Relaxed structures: NbSiC2

The Si and Nb atoms of NbSiC2 were arranged in different patterns on the sites that they share. All patterns used one cell of 16 atoms with 8 of these sites, and the atoms and the lattice relaxed.

NbSiC2 (P3m1), P3m1 order with 25% unlike pairs, relaxed in PBEsol (VASP):
{"group": "P3m1", "cell": {"a": 3.196, "c": 10.941}, "sites": [["C", "1a", 0, 0, 0.7508], ["C", "1b", "1/3", "2/3", 0.0254], ["C", "1b", "1/3", "2/3", 0.4783], ["C", "1c", "2/3", "1/3", 0.252], ["Nb", "1a", 0, 0, 0.9401], ["Nb", "1b", "1/3", "2/3", 0.6766], ["Si", "1b", "1/3", "2/3", 0.2], ["Si", "1c", "2/3", "1/3", 0.429]]}

NbSiC2 (P63mc), P3m1 order with 50% unlike pairs, relaxed in PBEsol (VASP):
{"group": "P6_3mc", "cell": {"a": 3.183, "c": 11.07}, "sites": [["C", "2a", 0, 0, 0.0143], ["C", "2b", "1/3", "2/3", 0.2387], ["Nb", "2b", "1/3", "2/3", 0.4337], ["Si", "2a", 0, 0, 0.1893]]}

NbSiC2 (P3m1), P3m1 order with 38% unlike pairs, relaxed in PBEsol (VASP):
{"group": "P3m1", "cell": {"a": 3.199, "c": 21.938}, "sites": [["C", "1a", 0, 0, 0.1378], ["C", "1a", 0, 0, 0.6135], ["C", "1b", "1/3", "2/3", 0.3878], ["C", "1b", "1/3", "2/3", 0.8637], ["C", "1c", "2/3", "1/3", 0.003], ["C", "1c", "2/3", "1/3", 0.2496], ["C", "1c", "2/3", "1/3", 0.4999], ["C", "1c", "2/3", "1/3", 0.7509], ["Nb", "1a", 0, 0, 0.7117], ["Nb", "1b", "1/3", "2/3", 0.9624], ["Nb", "1c", "2/3", "1/3", 0.0967], ["Nb", "1c", "2/3", "1/3", 0.3481], ["Si", "1a", 0, 0, 0.2249], ["Si", "1b", "1/3", "2/3", 0.474], ["Si", "1c", "2/3", "1/3", 0.5885], ["Si", "1c", "2/3", "1/3", 0.8395]]}

NbSiC2 (P3m1), P3m1 order with 12% unlike pairs, relaxed in PBEsol (VASP):
{"group": "P3m1", "cell": {"a": 3.205, "c": 21.743}, "sites": [["C", "1a", 0, 0, 0.1363], ["C", "1a", 0, 0, 0.6149], ["C", "1b", "1/3", "2/3", 0.3659], ["C", "1b", "1/3", "2/3", 0.8853], ["C", "1c", "2/3", "1/3", 0.0223], ["C", "1c", "2/3", "1/3", 0.2516], ["C", "1c", "2/3", "1/3", 0.4801], ["C", "1c", "2/3", "1/3", 0.7512], ["Nb", "1a", 0, 0, 0.7113], ["Nb", "1b", "1/3", "2/3", 0.979], ["Nb", "1c", "2/3", "1/3", 0.5796], ["Nb", "1c", "2/3", "1/3", 0.8468], ["Si", "1a", 0, 0, 0.2244], ["Si", "1b", "1/3", "2/3", 0.4544], ["Si", "1c", "2/3", "1/3", 0.1094], ["Si", "1c", "2/3", "1/3", 0.3395]]}
